Relaxed structures: Ca2TiMnO6

In Ca2TiMnO6, every Ca atom was replaced by Mg, Zn, Sr or Pb. Each began in the structure of Ca2TiMnO6, and the atoms and the lattice relaxed within its symmetry.

Mg2TiMnO6 (P4/mmm), spin-polarized, not the ground state, unstable to distortion according to a learned potential, relaxed in LDA (VASP):
{"group": "P4/mmm", "cell": {"a": 3.713, "c": 7.373}, "sites": [["Mg", "2g", 0, 0, 0.2333], ["Mn", "1c", 0.5, 0.5, 0], ["O", "2e", 0, 0.5, 0.5], ["O", "2f", 0, 0.5, 0], ["O", "2h", 0.5, 0.5, 0.2424], ["Ti", "1d", 0.5, 0.5, 0.5]]}

Sr2TiMnO6 (P4/mmm), spin-polarized, not the ground state, relaxed in LDA (VASP):
{"group": "P4/mmm", "cell": {"a": 3.815, "c": 7.567}, "sites": [["Mn", "1c", 0.5, 0.5, 0], ["O", "2e", 0, 0.5, 0.5], ["O", "2f", 0, 0.5, 0], ["O", "2h", 0.5, 0.5, 0.2437], ["Sr", "2g", 0, 0, 0.2434], ["Ti", "1d", 0.5, 0.5, 0.5]]}

Sr2TiMnO6 (P4/mmm), held on the lattice of Ca2TiMnO6, spin-polarized, relaxed in LDA (VASP):
{"group": "P4/mmm", "cell": {"a": 3.755, "c": 7.453}, "sites": [["Mn", "1c", 0.5, 0.5, 0], ["O", "2e", 0, 0.5, 0.5], ["O", "2f", 0, 0.5, 0], ["O", "2h", 0.5, 0.5, 0.2439], ["Sr", "2g", 0, 0, 0.2441], ["Ti", "1d", 0.5, 0.5, 0.5]]}
